Mg3AlP3 (P63/mmc)

This crystal was derived from Mg3BN3 (P63/mmc) by replacing N by P, then replacing B by Al.

Method
The geometry is from PBE (ABINIT, 46 Ha cutoff) under symmetry constraints. Single-point runs followed with the hybrid HSE06@PBE (GPAW). Values from the machine-learned potential MACE-MPA-0 and r2SCAN (GPAW) follow a separate relaxation.

Computing times, on virtual CPUs of a shared server
Method | k-points | One run
PBE (ABINIT) | 6×6×1 | not given
r2SCAN (GPAW) | 6×6×1 | 11 min on 8 CPUs
HSE06@PBE (GPAW) | 4×4×1 | 1.8 min on 4 CPUs
MACE-MPA-0 | n/a | under 1 s on 1 CPU
One run is the wall time to compute the 14-atom cell from scratch, at fixed geometry with those k-points, plus any analysis of its bands, orbitals and charges, which differs between methods.

The formation energy's elemental references include orthorhombic P.

Structure
The crystal is hexagonal (P63/mmc). Its primitive cell in POSCAR format:
Mg3AlP3
1.0
0 0 4.382
0 3.7949 -2.191
-21.4144 0 0
Al P Mg
2 6 6
Direct
0 0 0
0 0 0.5
0 0 0.8974
0 0 0.3974
0 0 0.1026
0 0 0.6026
0.3333 0.6667 0.75
0.6667 0.3333 0.25
0.3333 0.6667 0.8683
0.6667 0.3333 0.3683
0.6667 0.3333 0.1317
0.3333 0.6667 0.6317
0 0 0.25
0 0 0.75

Stability
At 0 K, PBE in the program VASP finds it unstable, with imaginary vibration at the zone centre (down to 25i cm⁻¹).

Properties
Property | Method and value
Band gap (eV) | PBE gives 0.79, HSE06@PBE gives 1.50, r2SCAN gives 1.06
Formation energy (eV/atom) | PBE gives −0.377, MACE-MPA-0 gives −0.370, r2SCAN gives −0.489
Volume per atom (Å³) | PBE gives 25.44, MACE-MPA-0 gives 25.39, r2SCAN gives 25.09
Harmonic-mean electron mass (m_e) | r2SCAN gives 0.659
Harmonic-mean hole mass (m_e) | r2SCAN gives 0.78
Highest TO phonon at Γ (cm⁻¹) | MACE-MPA-0 gives 678

In PBE the gap is direct; the valence edge is mainly P p; the conduction edge is mainly P s and P p.